Sc3Ni2Ag3 (P-62m)

Sc3Ni2Ag3 was built from Sc3Co2Zn3 (P-62m) by replacing Zn by Ag, then replacing Co by Ni.

Method
The geometry is from r2SCAN (500 eV cutoff) under symmetry constraints. Values from PBEsol and the machine-learned potential SevenNet-l3i5 follow a separate relaxation.

Computing times, on virtual CPUs of a shared AMD EPYC server
Method | k-points | One run
r2SCAN | 6×6×11 | 62 s on 1 CPU
PBEsol | 6×6×11 | 51 s on 1 CPU
r2SCAN (second run) | 6×6×11 | 51 s on 1 CPU
SevenNet-l3i5 | n/a | under 1 s on 1 CPU
PBEsol+DMFT (w2dynamics) | 12×6×6 | not given
One run is the wall time to compute the 8-atom cell from scratch, at fixed geometry with those k-points, plus any analysis of its bands, orbitals and charges, which differs between methods. DMFT's k-points and times are for primitive cells, which can have fewer atoms, and one run covers its bands and all the iterations of its loop.

The properties listed below are for a state with no moment on Ni. The density of states is a broadened average over interpolated bands, and can be 20% or more from the value at the Fermi level itself.

Structure
data_Sc3Ni2Ag3
_symmetry_space_group_name_H-M 'P-62m'
_symmetry_Int_Tables_number 189
_cell_length_a 7.06
_cell_length_b 7.06
_cell_length_c 3.203
_cell_angle_alpha 90
_cell_angle_beta 90
_cell_angle_gamma 120
loop_
_atom_site_label
_atom_site_fract_x
_atom_site_fract_y
_atom_site_fract_z
Sc1 0 0.5785 0
Ni1 0.3333 0.6667 0.5
Ag1 0 0.2313 0.5

Properties
Property | r2SCAN | PBEsol | SevenNet-l3i5
Formation energy (eV/atom) | −0.350 | −0.378 | −0.422
Volume per atom (Å³) | 17.28 | 16.81 | 17.68
Bulk modulus (GPa) | 100 | 105 | 99
Density of states at E_F (states/eV per atom) | 0.67 | 0.69 | n/a
Shear modulus (GPa) | 38 | 41 | 27
Debye temperature from elasticity (K) | 301 | 311 | 256
Highest phonon at Γ (cm⁻¹) | n/a | 228 | 180

It has no band gap in r2SCAN. Dynamical mean-field theory (PBEsol+DMFT in w2dynamics; U = 8.5 eV and J = 0.93 eV on Ni d) describes the paramagnet at 600 K. Such results depend on U and J. The paramagnet is a Fermi liquid. It has a mass enhancement of 1.0 and no large unscreened d moment.

Stability
At 0 K, PBEsol finds no imaginary vibration at the zone centre, though SevenNet-l3i5 finds it unstable, with imaginary vibration in a supercell of 32 atoms (down to 29i cm⁻¹).